Relaxed structures: ZnSiSb2

Films of ZnSiSb2 with (11-20) faces were cut to different thicknesses. Each has the bulk's composition, and bare surfaces. Indices refer to the conventional cell of the ordered crystal (R3m). The in-plane lattice was held at the bulk's, and all atoms relaxed.

The (11-20) surface of ZnSiSb2 (R3m), 4.3 Å film, relaxed in PBE:
8
Lattice="7.4552 0.0076 0 -2.5311 7.0741 0 0 0 15.1411" pbc="T T F"
Sb 6.037 1.045 5.98
Sb 1.045 4.574 6.547
Si 1.534 7.054 7.144
Zn 6.191 3.264 7.386
Zn 4.926 6.801 7.755
Si 2.799 3.517 7.998
Sb 2.31 1.037 8.594
Sb 4.771 4.582 9.161

The (11-20) surface of ZnSiSb2 (R3m), 6.4 Å film, relaxed in PBE:
12
Lattice="7.4552 0.0076 0 -2.5311 7.0741 0 0 0 17.2822" pbc="T T F"
Sb 6.166 0.836 6.112
Sb 1.242 4.543 6.464
Zn -1.125 3.291 6.985
Si 1.658 6.93 7.434
Zn 6.909 0.207 8.641
Sb 2.129 1.03 8.641
Si 2.354 3.661 8.641
Sb 4.769 4.627 8.641
Si 1.658 6.93 9.848
Zn -1.125 3.291 10.297
Sb 1.242 4.543 10.818
Sb 6.166 0.836 11.171

The (11-20) surface of ZnSiSb2 (R3m), 8.6 Å film, relaxed in PBE:
16
Lattice="7.4552 0.0076 0 -2.5311 7.0741 0 0 0 19.4232" pbc="T T F"
Sb 6.157 0.863 5.909
Sb 1.298 4.457 6.481
Zn -1.106 3.265 6.992
Si 1.59 6.99 7.005
Zn 7.045 0.068 8.38
Sb 2.319 0.946 8.61
Si 2.486 3.649 8.674
Sb 4.901 4.555 8.736
Si 3.752 0.112 10.75
Sb 6.166 1.018 10.687
Sb 1.053 4.483 10.813
Zn 5.779 3.605 11.044
Si 2.855 3.453 12.418
Zn -2.371 6.802 12.431
Sb 2.563 0.92 12.942
Sb 4.892 4.4 13.515

The (11-20) surface of ZnSiSb2 (R3m), 10.7 Å film, relaxed in PBE:
20
Lattice="7.4552 0.0076 0 -2.5311 7.0741 0 0 0 21.5643" pbc="T T F"
Sb 6.177 0.78 5.955
Sb 1.348 4.458 6.447
Zn -1.024 3.233 6.871
Si 1.573 6.974 7.038
Zn 7.022 0.024 8.467
Sb 2.298 0.976 8.636
Sb 4.96 4.524 8.56
Si 2.536 3.679 8.657
Si 3.704 0.102 10.782
Sb 6.14 0.972 10.782
Zn 5.975 3.619 10.782
Sb 1.116 4.462 10.782
Sb 2.298 0.976 12.928
Si 2.536 3.679 12.907
Sb 4.96 4.524 13.005
Zn 7.022 0.024 13.097
Si 1.573 6.974 14.527
Zn -1.024 3.233 14.694
Sb 1.348 4.458 15.117
Sb 6.177 0.78 15.609
